Tetragonal AlB2N2P from first principles

The starting structure is that of BN (F-43m), with 1/3 of the B replaced by Al and 1/3 of the N replaced by P in one ordered arrangement.

Structure relaxed by PBEsol in the program Quantum ESPRESSO. Also run on that structure: G0W0@PBE (VASP).

Computing times, on virtual CPUs of a shared server
Method | k-points | One run
PBEsol (Quantum ESPRESSO) | 9×9×9 | not given
r2SCAN (GPAW) | 9×9×9 | 14 min on 2 CPUs
HSE06@PBE (GPAW) | 5×5×5 | 6.8 min on 2 CPUs
G0W0@PBE (VASP) | 4×4×4 | not given
One run is the wall time to compute the 6-atom cell from scratch, at fixed geometry with those k-points, plus any analysis of its bands, orbitals and charges, which differs between methods.

The G0W0@PBE gap is rough, as its k-mesh is coarse. The formation energy's elemental references include orthorhombic P. A mobility here is the drift mobility that phonons alone allow, with no impurities, defects or alloy disorder; a Hall mobility can be 0.6 to 2 times that. It is from the Boltzmann equation at the PBEsol geometry, with bands fitted to a separate HSE06 run and spin–orbit coupling added. The phonons and couplings are PBE's, but their electric fields are screened by a lower permittivity, from a rule tuned to measured ones. In tests it was 0.7 to 1.1 times the highest measured mobility for the purest crystals (Si, Ge, GaAs and InP), and 0.5 to 3 times it for most others. A change of under about 10% can be numerical.

The crystal is tetragonal (I-4m2). Its primitive cell in POSCAR format:
AlB2N2P
1.0
0 -2.9694 0
-2.9694 0 0
1.4847 -1.4847 -6.3323
B N Al P
2 2 1 1
Direct
0.3445 0.6555 0.3109
0.6555 0.3445 0.6891
0.4108 0.0892 0.1784
0.0892 0.4108 0.8216
0 0 0
0.75 0.75 0.5

Band gap (eV): PBEsol gives 0.84, G0W0@PBE gives 1.97
Formation energy (eV/atom): PBEsol gives −0.678
Volume per atom (Å³): PBEsol gives 9.31
Electron mobility at 300 K (mean over directions), in cm²/(V s): PBEsol gives 513

In PBEsol the gap is indirect; the valence edge is mainly P p, N p and B p.

At 0 K, PBEsol finds no imaginary vibration at the zone centre.